NbRuSi (P-62m)

NbRuSi was derived from HfRuSi (P-62m) by replacing Hf by Nb.

We optimised the atoms and lattice with plane-wave r2SCAN in VASP, keeping the symmetry. We then ran the hybrid HSE06 (VASP) and the hybrid N12-SX (VASP) on the result. For comparison we relaxed it with the machine-learned potential PET-MAD-S 1.6.

Computing times, on virtual CPUs of a shared Intel Xeon server
Method | k-points | One run
r2SCAN (VASP) | 6×6×9 | not given
r2SCAN (GPAW) | 6×6×9 | 7.5 min on 8 CPUs
SCAN (VASP) | 6×6×9 | not given
mBEEF (VASP) | 6×6×9 | not given
HSE06 (VASP) | 6×6×8 | not given
N12-SX (VASP) | 6×6×8 | not given
PET-MAD-S 1.6 | n/a | under 1 s on 1 CPU
One run is the wall time to compute the 9-atom cell from scratch, at fixed geometry with those k-points, plus any analysis of its bands, orbitals and charges, which differs between methods. HSE06 (VASP) takes its exact exchange from every second k-point along each axis. N12-SX (VASP) takes its exact exchange from every second k-point along each axis.

HSE06 tends to make a metal's bands too wide and its moments too large, so a GGA is often nearer to measurement. N12-SX tends to make a metal's bands too wide and its moments too large, so a GGA is often nearer to measurement. N12-SX is a screened hybrid of the Minnesota family, on a nonseparable gradient form that was fitted to molecules and solids. The density of states is a broadened average over interpolated bands, and can be 20% or more from the value at the Fermi level itself.

data_NbRuSi
_symmetry_space_group_name_H-M 'P-62m'
_symmetry_Int_Tables_number 189
_cell_length_a 6.371
_cell_length_b 6.371
_cell_length_c 3.764
_cell_angle_alpha 90
_cell_angle_beta 90
_cell_angle_gamma 120
loop_
_atom_site_label
_atom_site_fract_x
_atom_site_fract_y
_atom_site_fract_z
Si1 0 0 0
Si2 0.3333 0.6667 0.5
Ru1 0 0.7529 0.5
Nb1 0 0.4211 0

At 0 K, PET-MAD-S 1.6 finds it unstable, with imaginary vibration in a supercell of 72 atoms (down to 114i cm⁻¹).

Formation energy (eV/atom): r2SCAN gives −0.703, PET-MAD-S 1.6 gives −0.707
Volume per atom (Å³): r2SCAN gives 14.70, PET-MAD-S 1.6 gives 14.63
Bulk modulus (GPa): PET-MAD-S 1.6 gives 212
Density of states at E_F (states/eV per atom): r2SCAN gives 0.70, HSE06 gives 0.48, N12-SX gives 0.47

It has no band gap in r2SCAN, and the states at the Fermi level are mainly Ru d and Nb d. It has none in HSE06 or N12-SX either.